Relaxed structures: MgFePd6

The Mg and Fe atoms of MgFePd6 were arranged in different patterns on the sites that they share. All patterns used one cell of 16 atoms with 4 of these sites, and the atoms and the lattice relaxed.

MgFePd6 (Fmm2), spin-polarized, relaxed in r2SCAN (VASP):
{"group": "Fmm2", "cell": {"a": 5.548, "b": 5.551, "c": 15.423}, "sites": [["Fe", "4a", 0, 0, 0.2481], ["Mg", "4a", 0, 0, 0.9997], ["Pd", "4a", 0, 0, 0.4988], ["Pd", "4a", 0, 0, 0.7493], ["Pd", "8b", 0.25, 0.25, 0.1283], ["Pd", "8b", 0.25, 0.25, 0.3702]]}

MgFePd6 (Fmm2), spin-polarized, relaxed in PBEsol (VASP):
{"group": "Fmm2", "cell": {"a": 5.479, "b": 5.48, "c": 15.403}, "sites": [["Fe", "4a", 0, 0, 0.2484], ["Mg", "4a", 0, 0, 0.9995], ["Pd", "4a", 0, 0, 0.4988], ["Pd", "4a", 0, 0, 0.7492], ["Pd", "8b", 0.25, 0.25, 0.1286], ["Pd", "8b", 0.25, 0.25, 0.3698]]}

MgFePd6 (Cmcm), spin-polarized, relaxed in PBEsol (VASP):
{"group": "Cmcm", "cell": {"a": 5.473, "b": 15.397, "c": 5.469}, "sites": [["Fe", "4c", 0, 0.3749, 0.75], ["Mg", "4c", 0, 0.125, 0.75], ["Pd", "4c", 0, 0.124, 0.25], ["Pd", "4c", 0, 0.374, 0.25], ["Pd", "8d", 0.25, 0.25, 0], ["Pd", "8e", 0.2448, 0.5, 0]]}

MgFePd6 (Cmmm), spin-polarized, relaxed in PBEsol (VASP):
{"group": "Cmmm", "cell": {"a": 5.487, "b": 15.344, "c": 5.481}, "sites": [["Fe", "4j", 0, 0.1261, 0.5], ["Mg", "4i", 0, 0.3768, 0], ["Pd", "4i", 0, 0.1259, 0], ["Pd", "4j", 0, 0.3757, 0.5], ["Pd", "8m", 0.25, 0.25, 0.2544], ["Pd", "8o", 0.2433, 0, 0.2559]]}
